Crystal record: EuVS4 (I41/amd)

This crystal was modelled from EuVO4 (I41/amd) by replacing O by S.

PBEsol: plane-wave DFT (VASP), gave the structure

Computing times, on virtual CPUs of a shared server
Method | k-points | One run
PBEsol (VASP) | 7×7×7 | 10 min on 16 CPUs
One run is the wall time to compute the 12-atom cell from scratch, at fixed geometry with those k-points, plus any analysis of its bands, orbitals and charges, which differs between methods.

The density of states is a broadened average over interpolated bands, and can be 20% or more from the value at the Fermi level itself. The orbitals' densities at the program's own Fermi level add up to more than the PBEsol density of states. Two such values in three are over 10% too low, and some by half. The formation energy's elemental references include the S8 molecule. PBEsol: Without U the 4f levels lie too near the Fermi level. The spins were started parallel, and another order may lie lower.

The crystal is tetragonal (I41/amd). Its primitive cell in fractional coordinates:
a, b, c = 7.314, 7.314, 7.314 Å; α, β, γ = 104.15°, 104.15°, 120.74°
S 0.5755 0.2652 0.6897
S 0.6358 0.8255 0.8103
S 0.0152 0.8255 0.1897
S 0.5755 0.8858 0.3103
S 0.1142 0.4245 0.6897
S 0.1745 0.9848 0.8103
S 0.1745 0.3642 0.1897
S 0.7348 0.4245 0.3103
V 0 0 0
V 0.75 0.25 0.5
Eu 0.25 0.75 0.5
Eu 0.5 0.5 0

Property | PBEsol
Formation energy (eV/atom) | −1.098
Spin moment per atom (μB) | 1.00
Volume per atom (Å³) | 24.35
Density of states within 0.4 eV of E_F (states/eV per atom) | 0.83

It has no band gap in PBEsol, and the states at the Fermi level are mainly Eu f and S p.